Computed properties of Y4InTe2S (I4/mmm)

This crystal was derived from La4InTe3 (I4/mmm) by replacing 33.3% of the Te by S in an ordered pattern, then replacing La by Y.

The geometry is from PBEsol (VASP, 500 eV cutoff) under symmetry constraints. Single-point runs followed with the hybrid HSE06 (VASP). Values from the machine-learned potential PET-OMat-S follow a separate relaxation.

Computing times, on virtual CPUs of a shared Intel Xeon server
Method | k-points | One run
PBEsol (VASP) | 8×8×8 | 72 s on 12 CPUs
HSE06 (VASP) | 6×6×6 | 28 min on 16 CPUs
PET-OMat-S | n/a | under 1 s on 1 CPU
One run is the wall time to compute the 8-atom cell from scratch, at fixed geometry with those k-points, plus any analysis of its bands, orbitals and charges, which differs between methods. HSE06 (VASP) takes its exact exchange from every second k-point along each axis.

The formation energy's elemental references include the S8 molecule. HSE06 tends to make a metal's bands too wide and its moments too large, so a GGA is often nearer to measurement. The density of states is a broadened average over interpolated bands, and can be 20% or more from the value at the Fermi level itself.

The crystal is tetragonal (I4/mmm). Its primitive cell in extended XYZ format, in Å:
8
Lattice="-2.9891 2.9891 5.9196 2.9891 -2.9891 5.9196 2.9891 2.9891 -5.9196" pbc="T T T"
In 0 0 0
S 0 0 5.92
Te 0 2.989 2.96
Te 2.989 0 2.96
Y 0 2.989 0
Y 2.989 0 0
Y 0 0 3.123
Y 0 0 8.716

Property | Method and value
Formation energy (eV/atom) | PBEsol gives −1.289, PET-OMat-S gives −1.233
Volume per atom (Å³) | PBEsol gives 26.45, PET-OMat-S gives 27.65
Bulk modulus (GPa) | PET-OMat-S gives 63
Density of states at E_F (states/eV per atom) | PBEsol gives 0.32, HSE06 gives 0.20

It has no band gap in PBEsol, and the states at the Fermi level are mainly Y d. It has none in HSE06 either. RPA@r2SCAN in the program VASP has no result, as it didn't converge within the allowed steps.

At 0 K, PET-OMat-S finds no imaginary vibration in a supercell of 64 atoms.